Relaxed structures: YCuSe2

In YCuSe2, every Y atom was replaced by Sc, In, La or Lu. Each began in the structure of YCuSe2, and the atoms and the lattice relaxed within its symmetry.

YCuSe2 (R-3m), relaxed in HSE06 (our DFT code):
{"group": "R-3m", "cell": {"a": 4.246, "c": 22.497}, "sites": [["Cu", "3b", 0, 0, 0.5], ["Se", "6c", 0, 0, 0.3994], ["Y", "3a", 0, 0, 0]]}

YCuSe2 (R-3m), relaxed in LDA (our DFT code):
{"group": "R-3m", "cell": {"a": 4.137, "c": 22.076}, "sites": [["Cu", "3b", 0, 0, 0.5], ["Se", "6c", 0, 0, 0.4004], ["Y", "3a", 0, 0, 0]]}

YCuSe2 (R-3m), relaxed in optPBE-vdW (VASP):
{"group": "R-3m", "cell": {"a": 4.25, "c": 22.741}, "sites": [["Cu", "3b", 0, 0, 0.5], ["Se", "6c", 0, 0, 0.3998], ["Y", "3a", 0, 0, 0]]}

YCuSe2 (R-3m), relaxed in rev-vdW-DF2 (CP2K):
{"group": "R-3m", "cell": {"a": 4.197, "c": 22.805}, "sites": [["Cu", "3b", 0, 0, 0.5], ["Se", "6c", 0, 0, 0.3998], ["Y", "3a", 0, 0, 0]]}

ScCuSe2 (R-3m), relaxed in optPBE-vdW (VASP):
{"group": "R-3m", "cell": {"a": 3.979, "c": 22.502}, "sites": [["Cu", "3b", 0, 0, 0.5], ["Sc", "3a", 0, 0, 0], ["Se", "6c", 0, 0, 0.3986]]}

ScCuSe2 (R-3m), relaxed in rev-vdW-DF2 (CP2K):
{"group": "R-3m", "cell": {"a": 3.932, "c": 22.544}, "sites": [["Cu", "3b", 0, 0, 0.5], ["Sc", "3a", 0, 0, 0], ["Se", "6c", 0, 0, 0.3985]]}

InCuSe2 (R-3m), relaxed in HSE06 (our DFT code):
{"group": "R-3m", "cell": {"a": 4.07, "c": 22.238}, "sites": [["Cu", "3b", 0, 0, 0.5], ["In", "3a", 0, 0, 0], ["Se", "6c", 0, 0, 0.3981]]}

InCuSe2 (R-3m), relaxed in r2SCAN (our DFT code):
{"group": "R-3m", "cell": {"a": 4.062, "c": 22.166}, "sites": [["Cu", "3b", 0, 0, 0.5], ["In", "3a", 0, 0, 0], ["Se", "6c", 0, 0, 0.399]]}

InCuSe2 (R-3m), relaxed in optPBE-vdW (VASP):
{"group": "R-3m", "cell": {"a": 4.135, "c": 22.525}, "sites": [["Cu", "3b", 0, 0, 0.5], ["In", "3a", 0, 0, 0], ["Se", "6c", 0, 0, 0.3987]]}

InCuSe2 (R-3m), relaxed in rev-vdW-DF2 (CP2K):
{"group": "R-3m", "cell": {"a": 4.099, "c": 22.562}, "sites": [["Cu", "3b", 0, 0, 0.5], ["In", "3a", 0, 0, 0], ["Se", "6c", 0, 0, 0.3986]]}

LaCuSe2 (R-3m), unstable to distortion according to a learned potential, relaxed in HSE06 (our DFT code):
{"group": "R-3m", "cell": {"a": 4.566, "c": 22.415}, "sites": [["Cu", "3b", 0, 0, 0.5], ["La", "3a", 0, 0, 0], ["Se", "6c", 0, 0, 0.3992]]}

LaCuSe2 (R-3m), unstable to distortion according to a learned potential, relaxed in LDA (our DFT code):
{"group": "R-3m", "cell": {"a": 4.486, "c": 21.768}, "sites": [["Cu", "3b", 0, 0, 0.5], ["La", "3a", 0, 0, 0], ["Se", "6c", 0, 0, 0.3992]]}

LaCuSe2 (R-3m), unstable to distortion according to a learned potential, relaxed in optPBE-vdW (VASP):
{"group": "R-3m", "cell": {"a": 4.572, "c": 22.639}, "sites": [["Cu", "3b", 0, 0, 0.5], ["La", "3a", 0, 0, 0], ["Se", "6c", 0, 0, 0.3995]]}

LaCuSe2 (R-3m), unstable to distortion according to a learned potential, relaxed in rev-vdW-DF2 (CP2K):
{"group": "R-3m", "cell": {"a": 4.537, "c": 22.734}, "sites": [["Cu", "3b", 0, 0, 0.5], ["La", "3a", 0, 0, 0], ["Se", "6c", 0, 0, 0.3996]]}

LuCuSe2 (R-3m), relaxed in HSE06 (our DFT code):
{"group": "R-3m", "cell": {"a": 4.159, "c": 22.462}, "sites": [["Cu", "3b", 0, 0, 0.5], ["Lu", "3a", 0, 0, 0], ["Se", "6c", 0, 0, 0.3992]]}

LuCuSe2 (R-3m), relaxed in PBEsol (VASP):
{"group": "R-3m", "cell": {"a": 4.081, "c": 22.278}, "sites": [["Cu", "3b", 0, 0, 0.5], ["Lu", "3a", 0, 0, 0], ["Se", "6c", 0, 0, 0.3999]]}

LuCuSe2 (R-3m), relaxed in r2SCAN (our DFT code):
{"group": "R-3m", "cell": {"a": 4.121, "c": 22.352}, "sites": [["Cu", "3b", 0, 0, 0.5], ["Lu", "3a", 0, 0, 0], ["Se", "6c", 0, 0, 0.3998]]}

LuCuSe2 (R-3m), relaxed in LDA (our DFT code):
{"group": "R-3m", "cell": {"a": 4.021, "c": 22.046}, "sites": [["Cu", "3b", 0, 0, 0.5], ["Lu", "3a", 0, 0, 0], ["Se", "6c", 0, 0, 0.4002]]}

LuCuSe2 (R-3m), relaxed in optPBE-vdW (VASP):
{"group": "R-3m", "cell": {"a": 4.156, "c": 22.687}, "sites": [["Cu", "3b", 0, 0, 0.5], ["Lu", "3a", 0, 0, 0], ["Se", "6c", 0, 0, 0.3994]]}

LuCuSe2 (R-3m), relaxed in rev-vdW-DF2 (CP2K):
{"group": "R-3m", "cell": {"a": 4.097, "c": 22.712}, "sites": [["Cu", "3b", 0, 0, 0.5], ["Lu", "3a", 0, 0, 0], ["Se", "6c", 0, 0, 0.3993]]}

InCuSe2 (R-3m), held on the lattice of YCuSe2, relaxed in HSE06 (our DFT code):
{"group": "R-3m", "cell": {"a": 4.247, "c": 22.498}, "sites": [["Cu", "3b", 0, 0, 0.5], ["In", "3a", 0, 0, 0], ["Se", "6c", 0, 0, 0.397]]}

InCuSe2 (R-3m), held on the lattice of YCuSe2, relaxed in PBEsol (VASP):
{"group": "R-3m", "cell": {"a": 4.186, "c": 22.294}, "sites": [["Cu", "3b", 0, 0, 0.5], ["In", "3a", 0, 0, 0], ["Se", "6c", 0, 0, 0.3982]]}

InCuSe2 (R-3m), held on the lattice of YCuSe2, relaxed in r2SCAN (our DFT code):
{"group": "R-3m", "cell": {"a": 4.235, "c": 22.399}, "sites": [["Cu", "3b", 0, 0, 0.5], ["In", "3a", 0, 0, 0], ["Se", "6c", 0, 0, 0.3981]]}

InCuSe2 (R-3m), held on the lattice of YCuSe2, relaxed in optPBE-vdW (VASP):
{"group": "R-3m", "cell": {"a": 4.25, "c": 22.738}, "sites": [["Cu", "3b", 0, 0, 0.5], ["In", "3a", 0, 0, 0], ["Se", "6c", 0, 0, 0.3983]]}

InCuSe2 (R-3m), held on the lattice of YCuSe2, relaxed in rev-vdW-DF2 (CP2K):
{"group": "R-3m", "cell": {"a": 4.197, "c": 22.804}, "sites": [["Cu", "3b", 0, 0, 0.5], ["In", "3a", 0, 0, 0], ["Se", "6c", 0, 0, 0.3982]]}
